Computed properties of Ru5PdGe2Si (Amm2)

This crystal was derived from Pt5PdGe2Si (Amm2; itself made from Pt2Ge by substitution) by replacing Pt by Ru.

Method
PBEsol: plane-wave DFT (GPAW), gave the structure
r2SCAN: meta-GGA DFT (VASP), at the PBEsol geometry

Computing times, on virtual CPUs of a shared server
Method | k-points | One run
PBEsol (GPAW) | 9×6×6 | 93 s on 8 CPUs
r2SCAN (VASP) | 9×6×6 | not given
One run is the wall time to compute the 9-atom cell from scratch, at fixed geometry with those k-points, plus any analysis of its bands, orbitals and charges, which differs between methods.

A machine-learned potential finds that this structure, once disturbed, distorts and gains at least 41 meV per atom. The density of states is a broadened average over interpolated bands, and can be 20% or more from the value at the Fermi level itself.

Structure
data_Ru5PdGe2Si
_symmetry_space_group_name_H-M 'Amm2'
_symmetry_Int_Tables_number 38
_cell_length_a 3.75
_cell_length_b 10.987
_cell_length_c 6.112
_cell_angle_alpha 90
_cell_angle_beta 90
_cell_angle_gamma 90
loop_
_atom_site_label
_atom_site_fract_x
_atom_site_fract_y
_atom_site_fract_z
Si1 0.5 0 0.9851
Ge1 0 0.3287 0.0058
Pd1 0.5 0 0.3956
Ru1 0.5 0.2998 0.3059
Ru2 0 0.1226 0.126
Ru3 0 0 0.7437

Properties
Method | Formation energy (eV/atom) | Volume per atom (Å³) | Density of states at E_F (states/eV per atom)
PBEsol | −0.147 | 13.99 | 0.86
r2SCAN | n/a | n/a | 0.74

It has no band gap in PBEsol, and the states at the Fermi level are mainly Ru d. The machine-learned potential SevenNet-0 has no result, as it relaxes the crystal to another structure.